Relaxed structures: Mo2Se3Te

One point defect at a time was put into Mo2Se3Te: Se vacancy (site 1 of 3); Mo vacancy (next to 3 Se and 3 Te); Li interstitial. The perfect cell has 24 atoms. Its lattice was held, and the atoms relaxed.

A neutral Se vacancy (site 1 of 3) in Mo2Se3Te (P3m1), 24-atom cell, relaxed in PBE+D3(BJ) (VASP):
{"group": "P3m1", "cell": {"a": 6.663, "c": 12.973}, "sites": [["Mo", "1b", "1/3", "2/3", 0.2613], ["Mo", "1c", "2/3", "1/3", 0.7454], ["Mo", "3d", 0.1703, 0.3406, 0.7453], ["Mo", "3d", 0.3331, 0.1665, 0.2616], ["Se", "1b", "1/3", "2/3", 0.8726], ["Se", "1c", "2/3", "1/3", 0.3879], ["Se", "3d", 0.167, 0.334, 0.3881], ["Se", "3d", 0.3274, 0.1637, 0.8719], ["Se", "3d", 0.3351, 0.1676, 0.618], ["Te", "1c", "2/3", "1/3", 0.1152], ["Te", "3d", 0.1666, 0.3332, 0.115]]}

A neutral Li interstitial in Mo2Se3Te (P3m1), 24-atom cell, relaxed in PBE+D3(BJ) (VASP):
{"group": "P3m1", "cell": {"a": 6.663, "c": 12.973}, "sites": [["Li", "1c", "2/3", "1/3", 0.9761], ["Mo", "1a", 0, 0, 0.2676], ["Mo", "1b", "1/3", "2/3", 0.7394], ["Mo", "3d", 0.0039, 0.502, 0.2672], ["Mo", "3d", 0.3291, 0.1646, 0.7416], ["Se", "1a", 0, 0, 0.6125], ["Se", "1a", 0, 0, 0.8719], ["Se", "1b", "1/3", "2/3", 0.3948], ["Se", "3d", 0.0073, 0.5036, 0.8677], ["Se", "3d", 0.3338, 0.1669, 0.3933], ["Se", "3d", 0.5008, 0.0017, 0.613], ["Te", "1b", "1/3", "2/3", 0.118], ["Te", "3d", 0.3315, 0.1658, 0.1218]]}
